Computed properties of In3Ga2BN6 (P3m1)

In3Ga2BN6 was built from In3Ga2AlN6 (P3m1; itself made from InN by substitution) by replacing Al by B.

We optimised the atoms and lattice with plane-wave PBE in VASP, keeping the symmetry. We then ran the hybrid HSE06@PBE (GPAW) and LAK (VASP) on the result. For comparison we relaxed it with the machine-learned potential PET-OMAD-S.

Computing times, on virtual CPUs of a shared server
Method | k-points | One run
PBE (VASP) | 11×11×2 | not given
LAK (VASP) | 11×11×2 | not given
HSE06@PBE (GPAW) | 6×6×1 | 2 min on 4 CPUs
PET-OMAD-S | n/a | under 1 s on 1 CPU
One run is the wall time to compute the 12-atom cell from scratch, at fixed geometry with those k-points, plus any analysis of its bands, orbitals and charges, which differs between methods.

A machine-learned potential finds that this structure, once disturbed, distorts and gains at least 176 meV per atom.

The crystal is trigonal (P3m1). Its primitive cell in extended XYZ format, in Å:
12
Lattice="1.6603 -2.8756 0 1.6603 2.8756 0 0 0 16.3003" pbc="T T T"
N 1.66 0.959 5.266
N 1.66 -0.959 2.183
N 1.66 0.959 9.81
N 1.66 -0.959 7.266
N 1.66 0.959 15.45
N 1.66 -0.959 12.881
B 1.66 -0.959 5.784
Ga 1.66 0.959 7.884
Ga 1.66 0.959 13.525
In 1.66 0.959 3.089
In 1.66 -0.959 0.043
In 1.66 -0.959 10.708

In has 4 N at 2.12 to 2.18 Å; Ga has 4 N at 1.92 to 2.02 Å; B has 4 N at 1.48 to 1.99 Å.

Property | Method and value
Band gap (eV) | PBE gives 0.15, HSE06@PBE gives 1.10, LAK gives 0.70
Formation energy (eV/atom) | PBE gives 0.038, PET-OMAD-S gives −0.101
Volume per atom (Å³) | PBE gives 12.97, PET-OMAD-S gives 12.53

The PBE gap is so narrow that the bands may be crossed or inverted.

At 0 K, PET-OMAD-S finds it unstable, with imaginary vibration at the zone centre (down to 164i cm⁻¹). In PBE it is unstable against its elements.